Crystal record: Al7Sb (P-6m2)

Al7Sb was derived from Mg7Sb (P-6m2) by replacing Mg by Al.

How was it computed?
Structure relaxed by r2SCAN in our DFT code. Relaxed separately: the hybrid HSE06 (our DFT code), PBEsol (our DFT code) and the machine-learned potential MACE-MPA-0.

Computing times, on virtual CPUs of a shared AMD EPYC server
Method | k-points | One run
r2SCAN (our DFT code) | 7×7×7 | 22 s on 1 CPU
r2SCAN (VASP) | 7×7×7 | not given
PBEsol (our DFT code) | 7×7×7 | 17 s on 1 CPU
r2SCAN+SOC (our DFT code) | 7×7×7 | 51 s on 1 CPU
OFR2 (VASP) | 7×7×7 | not given
HSE06 (our DFT code) | 6×6×6 | 64 s on 2 CPUs
MACE-MPA-0 | n/a | under 1 s on 1 CPU
One run is the wall time to compute the 8-atom cell from scratch, at fixed geometry with those k-points, plus any analysis of its bands, orbitals and charges, which differs between methods.

HSE06 tends to make a metal's bands too wide and its moments too large, so a GGA is often nearer to measurement. The density of states is a broadened average over interpolated bands, and can be 20% or more from the value at the Fermi level itself.

Where are the atoms?
data_Al7Sb
_symmetry_space_group_name_H-M 'P-6m2'
_symmetry_Int_Tables_number 187
_cell_length_a 5.767
_cell_length_b 5.767
_cell_length_c 4.908
_cell_angle_alpha 90
_cell_angle_beta 90
_cell_angle_gamma 120
loop_
_atom_site_label
_atom_site_fract_x
_atom_site_fract_y
_atom_site_fract_z
Al1 0.6667 0.3333 0
Al2 0.1714 0.3428 0
Al3 0.5004 0.0007 0.5
Sb1 0 0 0.5

What is known of its stability?
At 0 K, MACE-MPA-0 finds a vibration that is very soft or unstable. In r2SCAN it is unstable against its elements.

What does the calculation predict?
Property | r2SCAN | HSE06 | PBEsol | MACE-MPA-0
Formation energy (eV/atom) | 0.184 | 0.143 | 0.119 | 0.128
Volume per atom (Å³) | 17.67 | 18.10 | 17.91 | 18.23
Bulk modulus (GPa) | n/a | n/a | 71 | 67
Density of states at E_F (states/eV per atom) | 0.46 | 0.37 | 0.49 | n/a
Highest phonon at Γ (cm⁻¹) | n/a | n/a | 277 | 234

It has no band gap in r2SCAN, and the states at the Fermi level are mainly Al p and Al s. It has none in HSE06 either.